Orthorhombic K6NaCrAs4 from first principles

The starting structure is that of K7TaAs4 (Pmn21), with Ta replaced by Cr, and the K on one of its sites replaced by Na.

Method
VASP relaxed the atoms and the lattice in PBE, with PBE PAW potentials (Na_pv, K_sv, Cr_pv, As), a 520 eV cutoff, Gaussian smearing of 0.1 eV and 3×3×3 k-points along the computed cell's own vectors. The spins are collinear and spin–orbit coupling is left out, so no moment has an orbital part. An atom's moment is the part within a sphere round it, so the atoms' moments needn't add up to the cell's. In a test, such moments on V to Ni lay typically 0.2 to 0.4 μB from measured ordered moments. In a test, a search of spin orders like the one below ended with antiparallel spins for three in four known antiferromagnets, and with parallel ones for seven in eight ferromagnets.

Computing times, on virtual CPUs of a shared server
Method | k-points | Work | Runs | Total CPU time
PBE (VASP) | 3×3×3 | 1 cell of 24 atoms, relaxed | 3 | 2.4 h
A total includes any relaxation, mostly from another method's geometry, and further runs for band edges, spin states, other properties or references, whose cells and meshes can differ.

The PBE formation energy is against the pure elements, each relaxed by the same method, and has no fitted corrections. In a test on known compounds, such values lay typically 0.05 eV per atom from measured enthalpies, and over 0.18 in one case of ten. It doesn't show whether the crystal is stable against other compounds.

Structure
The crystal is orthorhombic, Pmn21 (No. 31), with a = 10.457 Å, b = 9.237 Å, c = 7.951 Å. These and the sites are of the conventional cell, and the computed one has 24 atoms.

Element | Site | Position | Spin moment in PBE (μB)
Na | 2a | 0, 0.8240, 0.3711 | 0.00
K | 4b | 0.2143, 0.1561, 0.2079 | 0.00
K | 4b | 0.2199, 0.5248, 0.3782 | 0.00
K | 2a | 0, 0.3328, 0.6528 | 0.00
K | 2a | 0, 0.0189, 0.8710 | 0.00
Cr | 2a | 0, 0.6689, 0.0018 | 1.47
As | 2a | 0, 0.6804, 0.7028 | −0.07
As | 4b | 0.1892, 0.7940, 0.1013 | −0.08
As | 2a | 0, 0.4207, 0.0843 | −0.08

Results
Net spin moment of the 24-atom cell: PBE gives 2.00 μB
Formation energy: PBE gives −0.329 eV/atom
Volume: PBE gives 32.00 Å³ per atom

In PBE the state given has parallel spins, and no gap or one of under 0.1 eV. Its spins started with sizes of 3 μB on Cr. The crystal was first relaxed from a start with parallel spins, and one other pattern of signs was then tried at that geometry. The first state is the one given. The other had antiparallel spins that cancel, and lay 32 meV per atom of Cr above it. An order that wasn't tried may lie lower. The relaxation kept the symmetry of the atoms and their starting spins. Any distortions of under 0.02 Å were then averaged out.